Cubic CaYCu4 from first principles

CaYCu4 was derived from MgYCu4 (F-43m) by replacing Mg by Ca.

How was it computed?
Our DFT code relaxed the cell in r2SCAN, with our DFT code's soft PAW datasets, plane waves to 500 eV, Gaussian smearing of 0.1 eV. A copy was also relaxed with the hybrid HSE06 (our DFT code), PBEsol (our DFT code) and the machine-learned potential MACE-MPA-0.

Computing times, on virtual CPUs of a shared AMD EPYC server
Method | k-points | One run
r2SCAN (our DFT code) | 9×9×9 | 34 s on 1 CPU
r2SCAN (VASP) | 9×9×9 | not given
PBEsol (our DFT code) | 9×9×9 | 27 s on 1 CPU
rSCAN (VASP) | 9×9×9 | not given
r2SCAN-L (VASP) | 9×9×9 | not given
HSE06 (our DFT code) | 9×9×9 | 84 s on 12 CPUs
MACE-MPA-0 | n/a | under 1 s on 1 CPU
One run is the wall time to compute the 6-atom cell from scratch, at fixed geometry with those k-points, plus any analysis of its bands, orbitals and charges, which differs between methods.

HSE06 tends to make a metal's bands too wide and its moments too large, so a GGA is often nearer to measurement. The density of states is a broadened average over interpolated bands, and can be 20% or more from the value at the Fermi level itself.

Where are the atoms?
The crystal is cubic (F-43m). Its primitive cell in extended XYZ format, in Å:
6
Lattice="0 3.7006 3.7006 3.7006 0 3.7006 3.7006 3.7006 0" pbc="T T T"
Ca 5.551 5.551 5.551
Cu 4.622 2.779 4.622
Cu 4.622 4.622 2.779
Cu 2.779 2.779 2.779
Cu 2.779 4.622 4.622
Y 0 0 0

What is known of its stability?
At 0 K, r2SCAN finds no imaginary vibration at the zone centre.

What does the calculation predict?
Property | Method and value
Formation energy (eV/atom) | r2SCAN gives −0.102, HSE06 gives −0.080, PBEsol gives −0.112, MACE-MPA-0 gives −0.119
Volume per atom (Å³) | r2SCAN gives 16.89, HSE06 gives 17.76, PBEsol gives 16.44, MACE-MPA-0 gives 17.47
Bulk modulus (GPa) | HSE06 gives 67, PBEsol gives 87, MACE-MPA-0 gives 70
Density of states at E_F (states/eV per atom) | r2SCAN gives 0.54, HSE06 gives 0.43, PBEsol gives 0.61
Shear modulus (GPa) | PBEsol gives 36, MACE-MPA-0 gives 25
Debye temperature from elasticity (K) | PBEsol gives 309, MACE-MPA-0 gives 262

It has no band gap in r2SCAN. It has none in HSE06 either.